Relaxed structures: Zr4NbCN4

One point defect at a time was put into Zr4NbCN4: C-on-N antisite (next to 6 Zr); Zr vacancy (next to 6 N); Nb-on-Zr antisite (next to 3 C and 3 N). The perfect cell has 30 atoms. Its lattice was held, and the atoms relaxed.

Zr4NbCN4 (R-3m), relaxed in r2SCAN:
{"group": "R-3m", "cell": {"a": 3.245, "c": 39.432}, "sites": [["C", "3a", 0, 0, 0], ["N", "6c", 0, 0, 0.1986], ["N", "6c", 0, 0, 0.4028], ["Nb", "3b", 0, 0, 0.5], ["Zr", "6c", 0, 0, 0.1028], ["Zr", "6c", 0, 0, 0.2998]]}

Zr4NbCN4 (started in R-3m), relaxed in PBEsol (doubtful: it relaxed to a cell whose proportions differ from the given one's by over 8%):
{"group": "C2/m", "cell": {"a": 5.574, "b": 3.218, "c": 13.185, "beta": 98.1}, "sites": [["C", "2a", 0, 0, 0], ["N", "4i", 0.0975, 0.5, 0.7922], ["N", "4i", 0.1983, 0, 0.5948], ["Nb", "2d", 0, 0.5, 0.5], ["Zr", "4i", 0.1027, 0, 0.308], ["Zr", "4i", 0.2006, 0.5, 0.1014]]}

A neutral C-on-N antisite (next to 6 Zr) in Zr4NbCN4 (R-3m), 30-atom cell, relaxed in r2SCAN:
30
Lattice="-4.8673 -2.8101 0 4.8673 -2.8101 0 1.6224 0.9367 13.1441" pbc="T T T"
Zr 1.617 -4.681 1.328
Zr 0 -1.879 1.328
Zr 3.251 -1.87 1.327
C 0 -3.747 2.725
N -1.623 -0.937 2.743
N 1.622 -0.937 2.743
Zr -1.608 -2.818 4.04
Zr 1.609 -2.818 4.04
Zr 4.868 -2.794 4.04
N 1.616 -4.68 5.329
N 0 -1.881 5.329
N 3.252 -1.869 5.328
Nb -0.001 -3.747 6.612
Nb 3.244 -3.745 6.587
Nb 1.624 -0.939 6.587
N -1.63 -2.805 7.835
N 1.628 -2.807 7.838
N 0.001 -0.009 7.835
Zr -3.245 -1.874 9.082
Zr -0.001 -1.873 9.082
Zr 3.247 -1.872 9.082
N 0.001 -3.746 10.404
N 3.244 -3.747 10.405
N 1.622 -0.938 10.405
Zr -1.623 -2.81 11.819
Zr 1.622 -2.81 11.811
Zr -0.001 -0.001 11.819
C 1.622 -4.68 13.125
C 0.003 -1.875 13.125
C 3.242 -1.875 13.125

A neutral C-on-N antisite (next to 6 Zr) in Zr4NbCN4 (R-3m), 30-atom cell, relaxed in PBEsol (doubtful: it relaxed to a cell whose proportions differ from the given one's by over 8%):
30
Lattice="-4.8275 -2.7872 0 4.8275 -2.7872 0 1.6092 0.9291 13.0531" pbc="T T T"
Zr 1.607 -4.644 1.323
Zr 0 -1.86 1.323
Zr 3.221 -1.856 1.323
C 0 -3.716 2.701
N -1.609 -0.929 2.716
N 1.609 -0.929 2.716
Zr -1.6 -2.792 4.011
Zr 1.601 -2.792 4.011
Zr 4.828 -2.776 4.011
N 1.603 -4.642 5.303
N 0 -1.865 5.303
N 3.226 -1.854 5.303
Nb 3.216 -3.715 6.54
Nb 1.609 -0.931 6.54
Nb 0.001 -3.716 6.557
N -1.614 -2.784 7.768
N 1.613 -2.785 7.771
N 0 -0.006 7.768
Zr -3.218 -1.859 9.027
Zr -0.001 -1.858 9.027
Zr 3.219 -1.857 9.027
N 0.001 -3.716 10.339
N 3.217 -3.716 10.34
N 1.609 -0.93 10.34
Zr -1.61 -2.787 11.728
Zr 1.609 -2.787 11.722
Zr 0 -0.001 11.728
C 1.609 -4.642 13.036
C 0.003 -1.86 13.036
C 3.215 -1.86 13.036

A neutral Zr vacancy (next to 6 N) in Zr4NbCN4 (R-3m), 30-atom cell, relaxed in r2SCAN:
29
Lattice="-4.8673 -2.8101 0 4.8673 -2.8101 0 1.6224 0.9367 13.1441" pbc="T T T"
C -4.865 -2.809 0.015
C -1.624 -2.815 0.024
C 1.617 -2.809 0.024
Zr -3.273 -1.89 1.351
Zr 3.27 -1.892 1.35
Zr -0.004 -1.843 1.35
N 0 -3.609 2.704
N -1.742 -1.006 2.696
N 1.742 -1.006 2.704
Zr -1.623 -2.812 3.999
Zr 1.62 -2.809 3.999
N 0.001 -1.947 5.362
N -3.176 -1.833 5.362
N 3.182 -1.836 5.362
Nb 0.005 -3.958 6.515
Nb -1.433 -0.827 6.511
Nb 1.442 -0.826 6.515
N -1.622 -2.809 7.784
N 1.624 -2.81 7.784
N -0.001 -0.001 7.933
Zr -3.231 -1.866 9.118
Zr 0 -1.89 9.129
Zr 3.23 -1.865 9.129
N 0.003 -3.734 10.398
N -1.641 -0.947 10.396
N 1.635 -0.94 10.398
Zr -1.62 -2.813 11.839
Zr 1.621 -2.807 11.839
Zr -0.003 -0.002 11.817

A neutral Zr vacancy (next to 6 N) in Zr4NbCN4 (R-3m), 30-atom cell, relaxed in PBEsol (doubtful: it relaxed to a cell whose proportions differ from the given one's by over 8%):
29
Lattice="-4.8275 -2.7872 0 4.8275 -2.7872 0 1.6092 0.9291 13.0531" pbc="T T T"
C -4.825 -2.786 0.01
C -1.611 -2.791 0.021
C 1.605 -2.786 0.021
Zr -3.247 -1.875 1.352
Zr 3.243 -1.876 1.351
Zr -0.003 -1.828 1.351
N 0 -3.598 2.682
N -1.712 -0.989 2.676
N 1.712 -0.988 2.682
Zr -1.61 -2.789 3.984
Zr 1.608 -2.787 3.984
N 0 -1.912 5.328
N -3.168 -1.829 5.33
N 3.172 -1.831 5.328
Nb 0.003 -3.873 6.49
Nb -1.468 -0.847 6.486
Nb 1.474 -0.848 6.49
N -1.608 -2.786 7.71
N 1.61 -2.786 7.71
N 0 0 7.847
Zr -3.207 -1.851 9.042
Zr 0 -1.872 9.049
Zr 3.207 -1.851 9.049
N 0.003 -3.709 10.336
N -1.621 -0.936 10.336
N 1.617 -0.93 10.336
Zr -1.606 -2.79 11.746
Zr 1.608 -2.783 11.746
Zr -0.004 -0.002 11.727

A neutral Nb-on-Zr antisite (next to 3 C and 3 N) in Zr4NbCN4 (R-3m), 30-atom cell, relaxed in r2SCAN:
30
Lattice="-4.8673 -2.8101 0 4.8673 -2.8101 0 1.6224 0.9367 13.1441" pbc="T T T"
C -1.605 -2.8 0.027
C 1.607 -2.802 0.026
C 0 -0.018 0.026
Nb 0.002 -1.873 1.24
Zr 1.621 -4.683 1.347
Zr 3.245 -1.875 1.347
N 0.001 -3.75 2.727
N 3.242 -3.745 2.727
N 1.624 -0.936 2.726
Zr -1.611 -2.804 4.032
Zr 1.61 -2.802 4.036
Zr 0 -0.015 4.036
N -3.245 -1.873 5.296
N -0.001 -1.874 5.305
N 3.245 -1.874 5.296
Nb 0 -3.752 6.567
Nb 3.24 -3.744 6.567
Nb 1.627 -0.934 6.564
N -1.624 -2.811 7.834
N 1.623 -2.808 7.833
N 0.002 -0.001 7.833
Zr 1.622 -4.681 9.095
Zr -0.002 -1.874 9.097
Zr 3.247 -1.875 9.095
N 0 -3.747 10.401
N -1.622 -0.937 10.401
N 1.621 -0.937 10.423
Zr -1.609 -2.802 11.848
Zr 1.624 -2.829 11.848
Zr 4.852 -2.8 11.848

A neutral Nb-on-Zr antisite (next to 3 C and 3 N) in Zr4NbCN4 (R-3m), 30-atom cell, relaxed in PBEsol (doubtful: it relaxed to a cell whose proportions differ from the given one's by over 8%):
30
Lattice="-4.8275 -2.7872 0 4.8275 -2.7872 0 1.6092 0.9291 13.0531" pbc="T T T"
C -1.587 -2.774 0.029
C 1.588 -2.775 0.028
C 0 -0.024 0.028
Zr 1.608 -4.644 1.344
Nb 0 -1.858 1.253
Zr 3.218 -1.86 1.344
N 0.001 -3.71 2.694
N -1.603 -0.932 2.694
N 1.603 -0.932 2.692
Zr -1.6 -2.782 3.998
Zr 1.599 -2.781 4.001
Zr 0 -0.012 4.001
N -3.218 -1.858 5.275
N -0.001 -1.859 5.279
N 3.218 -1.858 5.275
Nb 0 -3.719 6.521
Nb 3.216 -3.715 6.521
Nb 1.612 -0.927 6.519
N -1.611 -2.788 7.764
N 1.611 -2.787 7.764
N 0.001 0.001 7.764
Zr 1.609 -4.644 9.039
Zr -0.001 -1.858 9.039
Zr 3.219 -1.859 9.039
N 0 -3.716 10.344
N -1.609 -0.929 10.344
N 1.608 -0.93 10.362
Zr -1.597 -2.78 11.754
Zr 1.61 -2.802 11.754
Zr 4.815 -2.779 11.754
